Relaxed structures: ZrWS2

One point defect at a time was put into ZrWS2: S vacancy (next to 4 W and 2 Zr); Zr-on-W antisite. The perfect cell has 32 atoms. Its lattice was held, and the atoms relaxed.

A neutral S vacancy (next to 4 W and 2 Zr) in ZrWS2 (Pmm2), 32-atom cell, relaxed in PBE (VASP):
{"group": "Fmm2", "cell": {"a": 13.205, "b": 13.532, "c": 11.504}, "sites": [["S", "4a", 0, 0, 0.8705], ["S", "8b", 0.25, 0.25, 0.3681], ["S", "8c", 0, 0.2471, 0.3671], ["S", "8d", 0.1226, 0, 0.1375], ["S", "8d", 0.1239, 0, 0.6263], ["S", "8d", 0.2459, 0, 0.3695], ["S", "16e", 0.1246, 0.2485, 0.6303], ["W", "16e", 0.1244, 0.1209, 0.7955], ["W", "16e", 0.1259, 0.1268, 0.2965], ["Zr", "8c", 0, 0.1247, 0.533], ["Zr", "8c", 0, 0.1254, 0.039], ["Zr", "16e", 0.2487, 0.1246, 0.0395]]}

A neutral Zr-on-W antisite in ZrWS2 (Pmm2), 32-atom cell, relaxed in PBE (VASP):
{"group": "Fmm2", "cell": {"a": 13.205, "b": 13.532, "c": 11.504}, "sites": [["S", "8c", 0, 0.126, 0.6311], ["S", "8c", 0, 0.1261, 0.1265], ["S", "16e", 0.1221, 0.1271, 0.8667], ["S", "16e", 0.129, 0.1242, 0.3711], ["S", "16e", 0.2486, 0.1257, 0.1313], ["W", "4a", 0, 0, 0.7972], ["W", "8b", 0.25, 0.25, 0.294], ["W", "8c", 0, 0.2474, 0.2958], ["W", "8d", 0.2419, 0, 0.7982], ["Zr", "4a", 0, 0, 0.2935], ["Zr", "8d", 0.125, 0, 0.0339], ["Zr", "8d", 0.1272, 0, 0.5438], ["Zr", "16e", 0.1263, 0.2494, 0.5383]]}
